Relaxed structures: CaF2

In CaF2, one F atom in 16 was replaced by O or S. All runs used one cell of 24 atoms, in which the atoms and the lattice relaxed.

CaF2 (Fm-3m), relaxed in PBEsol (GPAW):
{"group": "Fm-3m", "cell": {"a": 5.399}, "sites": [["Ca", "4a", 0, 0, 0], ["F", "8c", 0.25, 0.25, 0.25]]}

O substituting for F in CaF2 (Fm-3m), 1 in 16, spin-polarized, relaxed in PBEsol (GPAW):
{"group": "F-43m", "cell": {"a": 10.821}, "sites": [["Ca", "16e", 0.1252, 0.1252, 0.6252], ["Ca", "16e", 0.1256, 0.1256, 0.1256], ["F", "4b", 0, 0, 0.5], ["F", "4c", 0.25, 0.25, 0.25], ["F", "4d", 0.25, 0.25, 0.75], ["F", "24f", 0, 0, 0.2508], ["F", "24g", 0, 0.25, 0.75], ["O", "4a", 0, 0, 0]]}

S substituting for F in CaF2 (Fm-3m), 1 in 16, spin-polarized, relaxed in PBEsol (GPAW):
{"group": "F-43m", "cell": {"a": 11.039}, "sites": [["Ca", "16e", 0.1242, 0.1242, 0.6242], ["Ca", "16e", 0.1336, 0.1336, 0.1336], ["F", "4b", 0, 0, 0.5], ["F", "4c", 0.25, 0.25, 0.25], ["F", "4d", 0.25, 0.25, 0.75], ["F", "24f", 0, 0, 0.2585], ["F", "24g", 0.0036, 0.25, 0.25], ["S", "4a", 0, 0, 0]]}
